Relaxed structures: FeWO4

In FeWO4, the spins of the Fe atoms were started parallel, alternating in sign from one plane of Fe to the next, or absent. The atoms, the lattice and the sizes of the moments relaxed in each state.

FeWO4 (P2/c), spins ferromagnetic, relaxed in PBE (VASP):
{"group": "P2/c", "cell": {"a": 4.724, "b": 5.742, "c": 4.991, "beta": 90.4}, "sites": [["Fe", "2e", 0, 0.3465, 0.25], ["O", "4g", 0.2427, 0.3727, 0.898], ["O", "4g", 0.282, 0.1118, 0.4276], ["W", "2f", 0.5, 0.1739, 0.75]]}

FeWO4 (P2/c), spins alternating (001) planes, relaxed in PBE (VASP):
{"group": "P2/c", "cell": {"a": 4.711, "b": 5.725, "c": 5.012, "beta": 90.05}, "sites": [["Fe", "2e", 0, 0.333, 0.75], ["O", "4g", 0.2401, 0.3741, 0.1001], ["O", "4g", 0.2831, 0.1121, 0.5709], ["W", "2f", 0.5, 0.1772, 0.25]]}

FeWO4 (P2/c), no spin, relaxed in PBE (VASP):
{"group": "P2/c", "cell": {"a": 4.431, "b": 5.589, "c": 4.944, "beta": 90.35}, "sites": [["Fe", "2e", 0, 0.3609, 0.25], ["O", "4g", 0.231, 0.3823, 0.9171], ["O", "4g", 0.2679, 0.1175, 0.4187], ["W", "2f", 0.5, 0.1708, 0.75]]}
